Relaxed structures: LiLa2RuO6

Biaxial strain was applied to LiLa2RuO6 in the (100) plane. Positive strain is tensile. The atoms and the rest of the lattice relaxed, so that the only stress is the imposed one.

LiLa2RuO6 (P21/c), -1.5% biaxial strain in the (100) plane, spin-polarized, not the ground state, relaxed in PBE (VASP):
{"group": "P2_1/c", "cell": {"a": 5.572, "b": 5.69, "c": 9.471, "beta": 124.47}, "sites": [["La", "4e", 0.2627, 0.0536, 0.2523], ["Li", "2b", 0.5, 0, 0], ["O", "4e", 0.1577, 0.0225, 0.7444], ["O", "4e", 0.2365, 0.7162, 0.545], ["O", "4e", 0.3281, 0.1936, 0.5429], ["Ru", "2c", 0, 0, 0.5]]}

LiLa2RuO6 (P21/c), -0.75% biaxial strain in the (100) plane, spin-polarized, not the ground state, relaxed in PBE (VASP):
{"group": "P2_1/c", "cell": {"a": 5.564, "b": 5.734, "c": 9.543, "beta": 124.82}, "sites": [["La", "4e", 0.2626, 0.0562, 0.2517], ["Li", "2b", 0.5, 0, 0], ["O", "4e", 0.1565, 0.0242, 0.7433], ["O", "4e", 0.236, 0.7161, 0.5465], ["O", "4e", 0.3298, 0.1919, 0.5433], ["Ru", "2c", 0, 0, 0.5]]}

LiLa2RuO6 (P21/c), +0.75% biaxial strain in the (100) plane, spin-polarized, not the ground state, relaxed in PBE (VASP):
{"group": "P2_1/c", "cell": {"a": 5.552, "b": 5.82, "c": 9.605, "beta": 124.79}, "sites": [["La", "4e", 0.2389, 0.0608, 0.2506], ["Li", "2b", 0.5, 0, 0], ["O", "4e", 0.1366, 0.2163, 0.9507], ["O", "4e", 0.2443, 0.6886, 0.9555], ["O", "4e", 0.3285, 0.0274, 0.741], ["Ru", "2c", 0, 0, 0.5]]}

LiLa2RuO6 (P21/c), +1.5% biaxial strain in the (100) plane, spin-polarized, not the ground state, relaxed in PBE (VASP):
{"group": "P2_1/c", "cell": {"a": 5.546, "b": 5.864, "c": 9.571, "beta": 124.22}, "sites": [["La", "4e", 0.238, 0.063, 0.2501], ["Li", "2b", 0.5, 0, 0], ["O", "4e", 0.1337, 0.2167, 0.9493], ["O", "4e", 0.2445, 0.6871, 0.9547], ["O", "4e", 0.3279, 0.0289, 0.7399], ["Ru", "2c", 0, 0, 0.5]]}

LiLa2RuO6 (P21/c), +1.5% biaxial strain in the (100) plane, other dimensions held, spin-polarized, not the ground state, relaxed in PBE (VASP):
{"group": "P2_1/c", "cell": {"a": 5.585, "b": 5.864, "c": 9.655, "beta": 124.69}, "sites": [["La", "4e", 0.2386, 0.0627, 0.2508], ["Li", "2b", 0.5, 0, 0], ["O", "4e", 0.1317, 0.217, 0.9485], ["O", "4e", 0.2427, 0.6862, 0.9543], ["O", "4e", 0.3299, 0.0301, 0.7394], ["Ru", "2c", 0, 0, 0.5]]}
